Relaxed structures: NiMoO4

Biaxial strain was applied to NiMoO4 in the (001) plane. Positive strain is tensile. The atoms and the rest of the lattice relaxed, so that the only stress is the imposed one.

NiMoO4 (P2/c), spin-polarized, relaxed in HSE06 (VASP):
{"group": "P2/c", "cell": {"a": 4.606, "b": 5.689, "c": 4.855, "beta": 90.71}, "sites": [["Mo", "2f", 0.5, 0.3142, 0.25], ["Ni", "2e", 0, 0.1623, 0.75], ["O", "4g", 0.2439, 0.124, 0.4036], ["O", "4g", 0.2819, 0.3921, 0.9353]]}

NiMoO4 (P2/c), -1% biaxial strain in the (001) plane, spin-polarized, relaxed in HSE06 (VASP):
{"group": "P2/c", "cell": {"a": 4.56, "b": 5.63, "c": 4.893, "beta": 90.57}, "sites": [["Mo", "2f", 0.5, 0.3155, 0.25], ["Ni", "2e", 0, 0.1614, 0.75], ["O", "4g", 0.2431, 0.123, 0.4039], ["O", "4g", 0.2804, 0.3916, 0.936]]}

NiMoO4 (P2/c), -1% biaxial strain in the (001) plane, spin-polarized, relaxed in PBEsol (VASP):
{"group": "P2/c", "cell": {"a": 4.462, "b": 5.556, "c": 4.898, "beta": 90.47}, "sites": [["Mo", "2f", 0.5, 0.3204, 0.25], ["Ni", "2e", 0, 0.153, 0.75], ["O", "4g", 0.2367, 0.1191, 0.4103], ["O", "4g", 0.273, 0.3884, 0.9285]]}

NiMoO4 (P2/c), -1% biaxial strain in the (001) plane, spin-polarized, relaxed in r2SCAN (VASP):
{"group": "P2/c", "cell": {"a": 4.526, "b": 5.611, "c": 4.903, "beta": 90.68}, "sites": [["Mo", "2f", 0.5, 0.3156, 0.25], ["Ni", "2e", 0, 0.1581, 0.75], ["O", "4g", 0.2398, 0.1199, 0.4081], ["O", "4g", 0.2762, 0.3903, 0.9326]]}

NiMoO4 (P2/c), -2% biaxial strain in the (001) plane, spin-polarized, relaxed in HSE06 (VASP):
{"group": "P2/c", "cell": {"a": 4.514, "b": 5.573, "c": 4.931, "beta": 90.4}, "sites": [["Mo", "2f", 0.5, 0.317, 0.25], ["Ni", "2e", 0, 0.1605, 0.75], ["O", "4g", 0.2424, 0.1222, 0.4044], ["O", "4g", 0.2789, 0.3909, 0.9367]]}

NiMoO4 (P2/c), -2% biaxial strain in the (001) plane, spin-polarized, relaxed in PBEsol (VASP):
{"group": "P2/c", "cell": {"a": 4.417, "b": 5.499, "c": 4.939, "beta": 90.27}, "sites": [["Mo", "2f", 0.5, 0.3227, 0.25], ["Ni", "2e", 0, 0.1519, 0.75], ["O", "4g", 0.2362, 0.1186, 0.411], ["O", "4g", 0.2713, 0.3872, 0.9292]]}

NiMoO4 (P2/c), -2% biaxial strain in the (001) plane, spin-polarized, relaxed in r2SCAN (VASP):
{"group": "P2/c", "cell": {"a": 4.48, "b": 5.554, "c": 4.943, "beta": 90.5}, "sites": [["Mo", "2f", 0.5, 0.3175, 0.25], ["Ni", "2e", 0, 0.157, 0.75], ["O", "4g", 0.2392, 0.1194, 0.4087], ["O", "4g", 0.2747, 0.3894, 0.9333]]}

NiMoO4 (P2/c), -3% biaxial strain in the (001) plane, spin-polarized, relaxed in HSE06 (VASP):
{"group": "P2/c", "cell": {"a": 4.468, "b": 5.516, "c": 4.971, "beta": 90.19}, "sites": [["Mo", "2f", 0.5, 0.3186, 0.25], ["Ni", "2e", 0, 0.1598, 0.75], ["O", "4g", 0.2417, 0.1215, 0.405], ["O", "4g", 0.2774, 0.3901, 0.9376]]}

NiMoO4 (P2/c), -3% biaxial strain in the (001) plane, spin-polarized, relaxed in PBEsol (VASP):
{"group": "P2/c", "cell": {"a": 4.372, "b": 5.443, "c": 4.982, "beta": 90.07}, "sites": [["Mo", "2f", 0.5, 0.3252, 0.25], ["Ni", "2e", 0, 0.1506, 0.75], ["O", "4g", 0.2358, 0.1182, 0.4118], ["O", "4g", 0.2696, 0.3859, 0.93]]}

NiMoO4 (P2/c), -3% biaxial strain in the (001) plane, spin-polarized, relaxed in r2SCAN (VASP):
{"group": "P2/c", "cell": {"a": 4.434, "b": 5.497, "c": 4.984, "beta": 90.29}, "sites": [["Mo", "2f", 0.5, 0.3196, 0.25], ["Ni", "2e", 0, 0.1559, 0.75], ["O", "4g", 0.2386, 0.1189, 0.4095], ["O", "4g", 0.2731, 0.3884, 0.934]]}

NiMoO4 (P2/c), -3% biaxial strain in the (001) plane, other dimensions held, spin-polarized, relaxed in HSE06 (VASP):
{"group": "P2/c", "cell": {"a": 4.468, "b": 5.516, "c": 4.856, "beta": 90.69}, "sites": [["Mo", "2f", 0.5, 0.3156, 0.25], ["Ni", "2e", 0, 0.1606, 0.75], ["O", "4g", 0.2424, 0.1193, 0.4074], ["O", "4g", 0.2755, 0.3931, 0.9349]]}

NiMoO4 (P2/c), -3% biaxial strain in the (001) plane, other dimensions held, spin-polarized, relaxed in PBEsol (VASP):
{"group": "P2/c", "cell": {"a": 4.373, "b": 5.443, "c": 4.858, "beta": 90.65}, "sites": [["Mo", "2f", 0.5, 0.3217, 0.25], ["Ni", "2e", 0, 0.1524, 0.75], ["O", "4g", 0.2366, 0.1155, 0.4139], ["O", "4g", 0.2667, 0.3897, 0.9268]]}

NiMoO4 (P2/c), -3% biaxial strain in the (001) plane, other dimensions held, spin-polarized, relaxed in r2SCAN (VASP):
{"group": "P2/c", "cell": {"a": 4.435, "b": 5.497, "c": 4.865, "beta": 90.82}, "sites": [["Mo", "2f", 0.5, 0.3161, 0.25], ["Ni", "2e", 0, 0.1572, 0.75], ["O", "4g", 0.2394, 0.1166, 0.412], ["O", "4g", 0.2708, 0.3918, 0.9313]]}
